Relaxed structures: HfCoNiSi3

Superlattices of HfCoNiSi3 and HfIrNiSi3 were built with (0001) interfaces. Each has n planes of Co and then n of Ir, and n was varied. Indices refer to the conventional cell of the ordered crystal (R3m). Each stands free: its atoms and lattice relaxed, so the two kinds of layer share one in-plane lattice. The two pure crystals are given unstrained, in the same structure.

HfCoNiSi3 (R3m), relaxed in PBEsol (VASP):
{"group": "R3m", "cell": {"a": 3.857, "c": 19.963}, "sites": [["Co", "3a", 0, 0, 0.0039], ["Hf", "3a", 0, 0, 0.8771], ["Ni", "3a", 0, 0, 0.4901], ["Si", "3a", 0, 0, 0.1206], ["Si", "3a", 0, 0, 0.3751], ["Si", "3a", 0, 0, 0.6332]]}

Hf2CoIrNi2Si6 (R3m), 1 + 1 superlattice, relaxed in PBEsol (VASP):
{"group": "R3m", "cell": {"a": 3.913, "c": 40.476}, "sites": [["Co", "3a", 0, 0, 0.5017], ["Hf", "3a", 0, 0, 0.44], ["Hf", "3a", 0, 0, 0.935], ["Ir", "3a", 0, 0, 0.0017], ["Ni", "3a", 0, 0, 0.2436], ["Ni", "3a", 0, 0, 0.7483], ["Si", "3a", 0, 0, 0.0636], ["Si", "3a", 0, 0, 0.1865], ["Si", "3a", 0, 0, 0.3115], ["Si", "3a", 0, 0, 0.5592], ["Si", "3a", 0, 0, 0.6923], ["Si", "3a", 0, 0, 0.8165]]}

Hf2CoIrNi2Si6 (R3m), 2 + 2 superlattice, relaxed in r2SCAN (VASP):
{"group": "R3m", "cell": {"a": 3.922, "c": 81.178}, "sites": [["Co", "3a", 0, 0, 0.2498], ["Co", "3a", 0, 0, 0.5019], ["Hf", "3a", 0, 0, 0.2187], ["Hf", "3a", 0, 0, 0.4711], ["Hf", "3a", 0, 0, 0.7187], ["Hf", "3a", 0, 0, 0.9664], ["Ir", "3a", 0, 0, 0.7519], ["Ir", "3a", 0, 0, 0.9998], ["Ni", "3a", 0, 0, 0.1252], ["Ni", "3a", 0, 0, 0.3731], ["Ni", "3a", 0, 0, 0.6205], ["Ni", "3a", 0, 0, 0.8723], ["Si", "3a", 0, 0, 0.0307], ["Si", "3a", 0, 0, 0.0973], ["Si", "3a", 0, 0, 0.1594], ["Si", "3a", 0, 0, 0.2786], ["Si", "3a", 0, 0, 0.3451], ["Si", "3a", 0, 0, 0.4071], ["Si", "3a", 0, 0, 0.5307], ["Si", "3a", 0, 0, 0.5921], ["Si", "3a", 0, 0, 0.6549], ["Si", "3a", 0, 0, 0.7828], ["Si", "3a", 0, 0, 0.8441], ["Si", "3a", 0, 0, 0.9075]]}

Hf2CoIrNi2Si6 (R3m), 2 + 2 superlattice, relaxed in PBEsol (VASP):
{"group": "R3m", "cell": {"a": 3.916, "c": 80.832}, "sites": [["Co", "3a", 0, 0, 0.2498], ["Co", "3a", 0, 0, 0.5019], ["Hf", "3a", 0, 0, 0.2187], ["Hf", "3a", 0, 0, 0.4711], ["Hf", "3a", 0, 0, 0.7188], ["Hf", "3a", 0, 0, 0.9664], ["Ir", "3a", 0, 0, 0.7519], ["Ir", "3a", 0, 0, 0.9998], ["Ni", "3a", 0, 0, 0.1254], ["Ni", "3a", 0, 0, 0.3733], ["Ni", "3a", 0, 0, 0.6207], ["Ni", "3a", 0, 0, 0.8725], ["Si", "3a", 0, 0, 0.0308], ["Si", "3a", 0, 0, 0.0973], ["Si", "3a", 0, 0, 0.1593], ["Si", "3a", 0, 0, 0.2786], ["Si", "3a", 0, 0, 0.345], ["Si", "3a", 0, 0, 0.4069], ["Si", "3a", 0, 0, 0.5308], ["Si", "3a", 0, 0, 0.5921], ["Si", "3a", 0, 0, 0.6547], ["Si", "3a", 0, 0, 0.7829], ["Si", "3a", 0, 0, 0.8441], ["Si", "3a", 0, 0, 0.9073]]}

HfIrNiSi3 (R3m), relaxed in PBEsol (VASP):
{"group": "R3m", "cell": {"a": 3.964, "c": 20.534}, "sites": [["Hf", "3a", 0, 0, 0.1268], ["Ir", "3a", 0, 0, 0.997], ["Ni", "3a", 0, 0, 0.5065], ["Si", "3a", 0, 0, 0.3759], ["Si", "3a", 0, 0, 0.6184], ["Si", "3a", 0, 0, 0.8754]]}
